Relaxed structures: TaC

In TaC, every Ta atom was replaced by Ti, Zr, Nb or Hf. Each began in the structure of TaC, and the atoms and the lattice relaxed within its symmetry.

HfC (Fm-3m), held on the lattice of TaC, relaxed in PBE (VASP):
{"group": "Fm-3m", "cell": {"a": 4.479}, "sites": [["C", "4b", 0, 0, 0.5], ["Hf", "4a", 0, 0, 0]]}
